Relaxed structures: Nd2VCrO6

Hydrostatic pressure was applied to Nd2VCrO6. The atoms and the lattice relaxed at each pressure.

Nd2VCrO6 (P4/mmm), at 4 GPa, spin-polarized, relaxed in PBE (VASP):
{"group": "P4/mmm", "cell": {"a": 3.837, "c": 7.704}, "sites": [["Cr", "1d", 0.5, 0.5, 0.5], ["Nd", "2g", 0, 0, 0.2564], ["O", "2e", 0, 0.5, 0.5], ["O", "2f", 0, 0.5, 0], ["O", "2h", 0.5, 0.5, 0.2499], ["V", "1c", 0.5, 0.5, 0]]}

Nd2VCrO6 (P4/mmm), at 8 GPa, spin-polarized, relaxed in PBE (VASP):
{"group": "P4/mmm", "cell": {"a": 3.816, "c": 7.626}, "sites": [["Cr", "1d", 0.5, 0.5, 0.5], ["Nd", "2g", 0, 0, 0.2556], ["O", "2e", 0, 0.5, 0.5], ["O", "2f", 0, 0.5, 0], ["O", "2h", 0.5, 0.5, 0.2497], ["V", "1c", 0.5, 0.5, 0]]}
